Relaxed structures: BaPbZr2O6

In BaPbZr2O6, every Zr atom was replaced by Ti or Hf. Each began in the structure of BaPbZr2O6, and the atoms and the lattice relaxed within its symmetry.

BaPbTi2O6 (Pmm2), relaxed in PBEsol (ABINIT):
{"group": "Pmm2", "cell": {"a": 3.922, "b": 5.621, "c": 5.667}, "sites": [["Ba", "1b", 0, 0.5, 0.5157], ["O", "1a", 0, 0, 0.5443], ["O", "1b", 0, 0.5, 0.0295], ["O", "2h", 0.5, 0.2489, 0.2845], ["O", "2h", 0.5, 0.251, 0.7866], ["Pb", "1a", 0, 0, 0.9813], ["Ti", "1c", 0.5, 0, 0.4938], ["Ti", "1d", 0.5, 0.5, 0.0072]]}

BaPbHf2O6 (Pmm2), relaxed in PBEsol (ABINIT):
{"group": "Pmm2", "cell": {"a": 4.125, "b": 5.839, "c": 5.878}, "sites": [["Ba", "1b", 0, 0.5, 0.5181], ["Hf", "1c", 0.5, 0, 0.5087], ["Hf", "1d", 0.5, 0.5, 0.0234], ["O", "1a", 0, 0, 0.5508], ["O", "1b", 0, 0.5, 0.017], ["O", "2h", 0.5, 0.2434, 0.7806], ["O", "2h", 0.5, 0.2598, 0.2856], ["Pb", "1a", 0, 0, 0.9637]]}

BaPbTi2O6 (Pmm2), held on the lattice of BaPbZr2O6, relaxed in PBEsol (ABINIT):
{"group": "Pmm2", "cell": {"a": 4.155, "b": 5.887, "c": 5.937}, "sites": [["Ba", "1b", 0, 0.5, 0.4989], ["O", "1a", 0, 0, 0.5534], ["O", "1b", 0, 0.5, 0.0307], ["O", "2h", 0.5, 0.2432, 0.3021], ["O", "2h", 0.5, 0.2589, 0.8], ["Pb", "1a", 0, 0, 0.9492], ["Ti", "1c", 0.5, 0, 0.483], ["Ti", "1d", 0.5, 0.5, 0.9944]]}
